Crystal record: V2TaMoSi4 (Pmm2)

V2TaMoSi4 was derived from Ti2TaMoSi4 (Pmm2; itself made from TiSi by substitution) by replacing Ti by V.

How was it computed?
The geometry is from PBEsol (420 eV cutoff) under symmetry constraints. Values from the machine-learned potential SevenNet-l3i5 and r2SCAN follow a separate relaxation.

Computing times, on virtual CPUs of a shared Intel Xeon (Granite Rapids) server
Method | k-points | One run
PBEsol | 12×5×7 | 1.7 min on 1 CPU
r2SCAN | 12×5×7 | 71 s on 1 CPU
SevenNet-l3i5 | n/a | under 1 s on 1 CPU
One run is the wall time to compute the 8-atom cell from scratch, at fixed geometry with those k-points, plus any analysis of its bands, orbitals and charges, which differs between methods.

The density of states is a broadened average over interpolated bands, and can be 20% or more from the value at the Fermi level itself.

Where are the atoms?
The crystal is orthorhombic (Pmm2). Its primitive cell in extended XYZ format, in Å:
8
Lattice="3.0532 0 0 0 7.7743 0 0 0 4.7015" pbc="T T T"
Si 0 5.761 2.951
Si 0 2.013 2.951
Si 1.527 1.945 0.54
Si 1.527 5.83 0.54
V 1.527 3.887 2.238
V 0 0 4.605
Mo 0 3.887 4.622
Ta 1.527 0 2.268

What does the calculation predict?
Formation energy (eV/atom): PBEsol gives −0.351, SevenNet-l3i5 gives −0.370, r2SCAN gives −0.257
Volume per atom (Å³): PBEsol gives 13.95, SevenNet-l3i5 gives 14.35, r2SCAN gives 14.10
Bulk modulus (GPa): SevenNet-l3i5 gives 183
Density of states at E_F (states/eV per atom): PBEsol gives 0.61, r2SCAN gives 0.54

It has no band gap in PBEsol, and the states at the Fermi level are mainly V d and Mo d.

What is known of its stability?
At 0 K, SevenNet-l3i5 finds no imaginary vibration in a supercell of 64 atoms.